Trigonal Al6Se3S2 from first principles

This crystal was modelled from In6Se3S2 (R-3m) by replacing In by Al.

Method
The geometry is from r2SCAN (VASP, 450 eV cutoff) under symmetry constraints. Values from PBEsol (VASP) and the machine-learned potential PET-OMat-S follow a separate relaxation.

Computing times, on virtual CPUs of a shared Intel Xeon server
Method | k-points | One run
r2SCAN (VASP) | 10×10×10 | 2.7 min on 8 CPUs
PBEsol (VASP) | 10×10×10 | 2.5 min on 4 CPUs
PET-OMat-S | n/a | under 1 s on 1 CPU
One run is the wall time to compute the 11-atom cell from scratch, at fixed geometry with those k-points, plus any analysis of its bands, orbitals and charges, which differs between methods.

A machine-learned potential finds that this structure, once disturbed, distorts and gains at least 82 meV per atom. The formation energy's elemental references include the S8 molecule. The density of states is a broadened average over interpolated bands, and can be 20% or more from the value at the Fermi level itself.

Structure
The crystal is trigonal, R-3m (No. 166, hexagonal axes), with a = 3.530 Å, c = 66.412 Å. Its sites are S 6c (0, 0, 0.4655); Se 3a (0, 0, 0), 6c (0, 0, 0.2875); Al 6c (0, 0, 0.0959), 6c (0, 0, 0.1826), 6c (0, 0, 0.3597).

Properties
Formation energy (eV/atom): r2SCAN gives −0.460, PBEsol gives −0.431, PET-OMat-S gives −0.411
Volume per atom (Å³): r2SCAN gives 21.72, PBEsol gives 20.07, PET-OMat-S gives 21.23
Density of states within 0.4 eV of E_F (states/eV per atom): r2SCAN gives 0.24, PBEsol gives 0.26

It has no band gap in r2SCAN, and the states at the Fermi level are mainly Al p and Al s.

Stability
At 0 K, PET-OMat-S finds it unstable, with imaginary vibration at the zone centre (down to 56i cm⁻¹).